Relaxed structures: Si4Ge3Sn

One point defect at a time was put into strained Si4Ge3Sn: Si vacancy (site 3 of 4); Ge vacancy (site 1 of 3); Si interstitial. The perfect cell has 32 atoms. Its lattice was held, and the atoms relaxed.

Si4Ge3Sn (Pm), under +0.75% of biaxial strain in the (100) plane (on the ordered crystal's own axes), relaxed in PBE (VASP):
{"group": "Pm", "cell": {"a": 6.616, "b": 4.044, "c": 7.035, "beta": 90.01}, "sites": [["Ge", "1a", 0.426, 0, 0.3566], ["Ge", "1b", 0.4301, 0.5, 0.8127], ["Ge", "1b", 0.9624, 0.5, 0.1649], ["Si", "1a", 0.061, 0, 0.3433], ["Si", "1a", 0.5673, 0, 0.668], ["Si", "1a", 0.9323, 0, 0.6667], ["Si", "1b", 0.0585, 0.5, 0.8228], ["Sn", "1b", 0.5624, 0.5, 0.165]]}

A neutral Si vacancy (site 3 of 4) in Si4Ge3Sn (Pm), under +0.75% of biaxial strain in the (100) plane (on the ordered crystal's own axes), 32-atom cell, spin-polarized, relaxed in PBE (VASP):
31
Lattice="7.034 0 6.6155 7.0361 0 -6.6163 -0.001 8.0889 6.6159" pbc="T T T"
Si 9.446 0 -3.767
Sn 5.692 1.563 -3.548
Ge 8.338 1.976 -2.84
Si 4.737 0 -0.579
Si 11.727 0 -0.439
Si 8.37 2.021 -0.376
Si 4.696 4.051 -0.345
Si 8.348 6.074 -0.328
Ge 5.958 2.002 0.24
Si 2.475 0 0.422
Si 9.466 0 0.43
Ge 5.921 6.102 0.358
Si 9.448 4.048 0.486
Ge 9.795 0 2.904
Sn 5.998 2.077 2.893
Si 2.359 4.023 2.905
Si 9.394 4.066 2.904
Sn 5.691 6.526 3.068
Ge 4.623 0 3.775
Ge 8.501 1.994 3.827
Ge 11.629 3.94 3.84
Ge 4.593 4.149 3.84
Ge 1.466 6.095 3.828
Ge 8.337 6.113 3.776
Si 8.369 6.067 6.24
Si 8.346 2.015 6.288
Si 4.695 4.038 6.271
Ge 5.957 6.087 6.856
Ge 5.92 1.987 6.974
Si 9.447 4.041 7.101
Sn 5.997 6.012 9.509

A neutral Ge vacancy (site 1 of 3) in Si4Ge3Sn (Pm), under +0.75% of biaxial strain in the (100) plane (on the ordered crystal's own axes), 32-atom cell, spin-polarized, relaxed in PBE (VASP):
31
Lattice="7.034 0 6.6155 7.0361 0 -6.6163 -0.001 8.0889 6.6159" pbc="T T T"
Si 9.351 0.023 -3.684
Ge 8.083 2.022 -2.956
Ge 4.642 0.537 -2.871
Si 4.663 0.051 -0.414
Si 8.241 2.022 -0.414
Si 4.663 3.994 -0.414
Si 8.284 6.09 -0.317
Ge 5.866 6.027 0.317
Ge 5.893 2.022 0.369
Si 9.317 0.001 0.512
Si 9.317 4.043 0.512
Sn 12.973 2.022 0.861
Si 9.393 0.051 2.935
Si 2.315 4.021 2.932
Si 9.393 3.994 2.935
Sn 5.844 2.022 3.014
Sn 5.833 6.253 2.996
Ge 11.676 3.508 3.744
Ge 1.341 6.079 3.835
Ge 8.376 6.054 3.834
Ge 8.315 2.022 3.897
Ge 4.508 4.098 3.95
Si 8.283 6.043 6.299
Si 8.393 2.022 6.363
Si 4.574 4.095 6.381
Si 11.609 8.038 6.381
Ge 5.865 6.107 6.932
Si 9.459 4.057 7.128
Si 2.424 8.077 7.128
Sn 5.832 5.88 9.612
Ge 4.507 8.036 10.566

A neutral Si interstitial in Si4Ge3Sn (Pm), under +0.75% of biaxial strain in the (100) plane (on the ordered crystal's own axes), 32-atom cell, spin-polarized, relaxed in PBE (VASP):
33
Lattice="7.034 0 6.6155 7.0361 0 -6.6163 -0.001 8.0889 6.6159" pbc="T T T"
Si 9.367 0 -3.754
Sn 5.868 2.045 -3.743
Ge 8.391 2.057 -2.86
Ge 4.499 0 -2.822
Si 6.991 0 -1.568
Si 4.616 0 -0.394
Si 11.646 0 -0.392
Si 8.294 2.011 -0.4
Si 4.599 4.062 -0.401
Si 8.298 6.069 -0.374
Ge 5.882 6.075 0.214
Ge 5.859 2.054 0.253
Si 9.39 0 0.439
Si 9.389 4.054 0.435
Si 2.321 0 0.454
Si 9.32 0 2.845
Si 9.394 3.988 2.829
Si 2.359 4.101 2.829
Sn 5.877 2.01 2.912
Sn 5.867 6.044 2.873
Ge 4.508 0 3.816
Ge 8.361 2.018 3.786
Ge 4.519 4.036 3.809
Ge 11.554 4.053 3.808
Ge 8.39 6.032 3.756
Ge 1.326 6.071 3.786
Si 8.297 2.02 6.242
Si 4.598 4.027 6.215
Si 8.293 6.078 6.215
Ge 5.881 2.014 6.829
Ge 5.858 6.035 6.869
Si 9.388 4.035 7.05
Sn 5.876 6.079 9.528
